Relaxed structures: ScTi2Cr3

Biaxial strain was applied to ScTi2Cr3 in the (001) plane. Positive strain is tensile. The atoms and the rest of the lattice relaxed, so that the only stress is the imposed one.

ScTi2Cr3 (P4/mmm), spin-polarized, relaxed in PBEsol (VASP) (doubtful):
{"group": "P4/mmm", "cell": {"a": 3.088, "c": 9.427}, "sites": [["Cr", "1d", 0.5, 0.5, 0.5], ["Cr", "2h", 0.5, 0.5, 0.1899], ["Sc", "1a", 0, 0, 0], ["Ti", "2g", 0, 0, 0.3491]]}

ScTi2Cr3 (P4/mmm), +1.2% biaxial strain in the (001) plane, spin-polarized, relaxed in PBEsol (VASP) (doubtful):
{"group": "P4/mmm", "cell": {"a": 3.125, "c": 9.342}, "sites": [["Cr", "1d", 0.5, 0.5, 0.5], ["Cr", "2h", 0.5, 0.5, 0.1896], ["Sc", "1a", 0, 0, 0], ["Ti", "2g", 0, 0, 0.3489]]}

ScTi2Cr3 (P4/mmm), +2.4% biaxial strain in the (001) plane, spin-polarized, relaxed in PBEsol (VASP) (doubtful):
{"group": "P4/mmm", "cell": {"a": 3.162, "c": 9.267}, "sites": [["Cr", "1d", 0.5, 0.5, 0.5], ["Cr", "2h", 0.5, 0.5, 0.1891], ["Sc", "1a", 0, 0, 0], ["Ti", "2g", 0, 0, 0.3485]]}

ScTi2Cr3 (P4/mmm), +3.6% biaxial strain in the (001) plane, spin-polarized, relaxed in PBEsol (VASP) (doubtful):
{"group": "P4/mmm", "cell": {"a": 3.199, "c": 9.199}, "sites": [["Cr", "1d", 0.5, 0.5, 0.5], ["Cr", "2h", 0.5, 0.5, 0.1885], ["Sc", "1a", 0, 0, 0], ["Ti", "2g", 0, 0, 0.3482]]}

ScTi2Cr3 (P4/mmm), +3.6% biaxial strain in the (001) plane, other dimensions held, spin-polarized, relaxed in PBEsol (VASP) (doubtful):
{"group": "P4/mmm", "cell": {"a": 3.199, "c": 9.427}, "sites": [["Cr", "1d", 0.5, 0.5, 0.5], ["Cr", "2h", 0.5, 0.5, 0.1903], ["Sc", "1a", 0, 0, 0], ["Ti", "2g", 0, 0, 0.3502]]}
